Ca2TiGaO6 (Fm-3m)

Ca2TiGaO6 was modelled from Sr2TiGaO6 (Fm-3m) by replacing Sr by Ca.

How was it computed?
r2SCAN: meta-GGA DFT (our DFT code), gave the structure
HSE06: hybrid DFT (our DFT code), relaxed for itself
PBEsol: plane-wave DFT (our DFT code), relaxed for itself

Computing times, on virtual CPUs of a shared AMD EPYC server
Method | k-points | One run
r2SCAN (our DFT code) | 7×7×7 | 18 s on 1 CPU
r2SCAN (VASP) | 7×7×7 | not given
PBEsol (our DFT code) | 7×7×7 | 14 s on 1 CPU
revTPSS (VASP) | 7×7×7 | not given
HSE06 (our DFT code) | 7×7×7 | 38 s on 4 CPUs
One run is the wall time to compute the 10-atom cell from scratch, at fixed geometry with those k-points, plus any analysis of its bands, orbitals and charges, which differs between methods.

A machine-learned potential finds that this structure, once disturbed, distorts and gains at least 53 meV per atom. HSE06 tends to make a metal's bands too wide and its moments too large, so a GGA is often nearer to measurement. The density of states is a broadened average over interpolated bands, and can be 20% or more from the value at the Fermi level itself.

What does the calculation predict?
Formation energy (eV/atom): r2SCAN gives −2.768, HSE06 gives −2.529, PBEsol gives −2.603
Volume per atom (Å³): r2SCAN gives 11.36, HSE06 gives 11.34, PBEsol gives 11.31
Bulk modulus (GPa): HSE06 gives 179, PBEsol gives 171
Density of states at E_F (states/eV per atom): r2SCAN gives 0.52, HSE06 gives 0.36, PBEsol gives 0.54
Shear modulus (GPa): HSE06 gives 90, PBEsol gives 82
Debye temperature from elasticity (K): HSE06 gives 675, PBEsol gives 647

It has no band gap in r2SCAN, and the states at the Fermi level are mainly O p. It has none in HSE06 either. The machine-learned potential MACE-MPA-0 disagrees on the shear modulus, giving 54 GPa.

What is known of its stability?
At 0 K, PBEsol finds it unstable, with imaginary vibration at the zone centre (down to 164i cm⁻¹).

Where are the atoms?
The crystal is cubic (Fm-3m). Its primitive cell in extended XYZ format, in Å:
10
Lattice="0 3.8442 3.8442 3.8442 0 3.8442 3.8442 3.8442 0" pbc="T T T"
O 1.926 3.844 3.844
O 5.763 3.844 3.844
O 3.844 1.926 3.844
O 3.844 5.763 3.844
O 3.844 3.844 1.926
O 3.844 3.844 5.763
Ti 3.844 3.844 3.844
Ga 0 0 0
Ca 1.922 1.922 1.922
Ca 5.766 5.766 5.766